Relaxed structures: NbMoB4

In NbMoB4, one B atom in 16 (site 1 of 2) was replaced by O or Cl. All runs used one cell of 24 atoms, in which the atoms and the lattice relaxed.

O substituting for B (site 1 of 2) in NbMoB4 (Pmmm), 1 in 16, relaxed in PBEsol (VASP):
{"group": "Fmm2", "cell": {"a": 6.432, "b": 12.339, "c": 10.904}, "sites": [["B", "4a", 0, 0, 0.4946], ["B", "4a", 0, 0, 0.7853], ["B", "4a", 0, 0, 0.9547], ["B", "8c", 0, 0.125, 0.7056], ["B", "8c", 0, 0.1258, 0.0347], ["B", "8c", 0, 0.1288, 0.5465], ["B", "8c", 0, 0.1303, 0.1966], ["B", "8c", 0, 0.248, 0.2868], ["B", "8c", 0, 0.2481, 0.4528], ["Mo", "8b", 0.25, 0.25, 0.1198], ["Mo", "8d", 0.2289, 0, 0.1253], ["Nb", "16e", 0.2445, 0.1277, 0.866], ["O", "4a", 0, 0, 0.3654]]}

Cl substituting for B (site 1 of 2) in NbMoB4 (Pmmm), 1 in 16, relaxed in PBEsol (VASP):
{"group": "Fmm2", "cell": {"a": 6.63, "b": 12.412, "c": 11.045}, "sites": [["B", "4a", 0, 0, 0.5178], ["B", "4a", 0, 0, 0.7845], ["B", "4a", 0, 0, 0.9534], ["B", "8c", 0, 0.1266, 0.7064], ["B", "8c", 0, 0.1267, 0.0327], ["B", "8c", 0, 0.1301, 0.5502], ["B", "8c", 0, 0.1329, 0.1911], ["B", "8c", 0, 0.2433, 0.2855], ["B", "8c", 0, 0.2433, 0.4539], ["Cl", "4a", 0, 0, 0.3582], ["Mo", "8b", 0.25, 0.25, 0.1177], ["Mo", "8d", 0.2214, 0, 0.1252], ["Nb", "16e", 0.2277, 0.134, 0.8652]]}
